Tetragonal Ta4WRu from first principles

The starting structure is a calculated one from the Alexandria database (agm005906010).

Our DFT code relaxed the cell in r2SCAN, with our DFT code's soft PAW datasets, plane waves to 500 eV, Gaussian smearing of 0.1 eV. A copy was also relaxed with PBEsol (our DFT code).

Computing times, on virtual CPUs of a shared Intel Xeon server
Method | k-points | One run
r2SCAN (our DFT code) | 11×11×4 | 53 s on 1 CPU
PBEsol (our DFT code) | 11×11×4 | 31 s on 1 CPU
OFR2 (VASP) | 11×11×4 | not given
TPSS (VASP) | 11×11×4 | not given
HSE12s (our DFT code) | 9×9×3 | 58 s on 4 CPUs
HSE06 (our DFT code) | 9×9×3 | 47 s on 4 CPUs
One run is the wall time to compute the 6-atom cell from scratch, at fixed geometry with those k-points, plus any analysis of its bands, orbitals and charges, which differs between methods.

The plasma energy is the unscreened one, from the bands' slopes on the Fermi surface, which was sampled on a fine grid of its own, and not on the k-mesh. It is not the plasmon's energy, which is shifted by transitions between bands. Among metals that have been measured, Drude fits to optical data mostly come within 10% of such values for simple and noble metals. They are up to about 40% lower for transition metals and their compounds, and lower still for strongly correlated ones. The mean over directions is a root mean square. Spin-orbit coupling can matter with Ta and W: in tests on metals with 5d elements, it lowered the plasma energy by 5% typically and 17% at most. The resistivity is only the part that phonons cause in a perfect, ordered crystal, by the Boltzmann equation with harmonic phonons and no thermal expansion. In tests, half of 74 compounds measured 1.1 to 2 times r2SCAN's value, or 1.2 to 2.1 times PBEsol's, in part from their defects. A quarter measured more, carbides often several times as much, and a few about a third less than was computed. Spin-orbit coupling is left out, and can matter with Ta or W: in tests with Ta, W, Re, Ir and Pt, leaving it out put the resistivity 4 to 36% low. The mean over directions is the inverse of the mean conductivity, and is near a polycrystal's value.

Property | r2SCAN | PBEsol
Formation energy (eV/atom) | −0.254 | −0.221
Volume per atom (Å³) | 16.81 | 16.51
Resistivity from phonons at 300 K (mean over directions), in μΩ cm | 11.3 | 9.1
Drude plasma energy (mean over directions), in eV | 5.43 | 5.64

It has no band gap in r2SCAN. It has none in HSE12s or HSE06 either.

At 0 K, r2SCAN finds no imaginary vibration in a supercell of 192 atoms.

The crystal is tetragonal (P4/mmm). Its primitive cell in extended XYZ format, in Å:
6
Lattice="3.2028 0 0 0 3.2028 0 0 0 9.8327" pbc="T T T"
Ru 1.601 1.601 4.916
Ta 0 0 3.34
Ta 0 0 6.493
Ta 1.601 1.601 1.602
Ta 1.601 1.601 8.231
W 0 0 0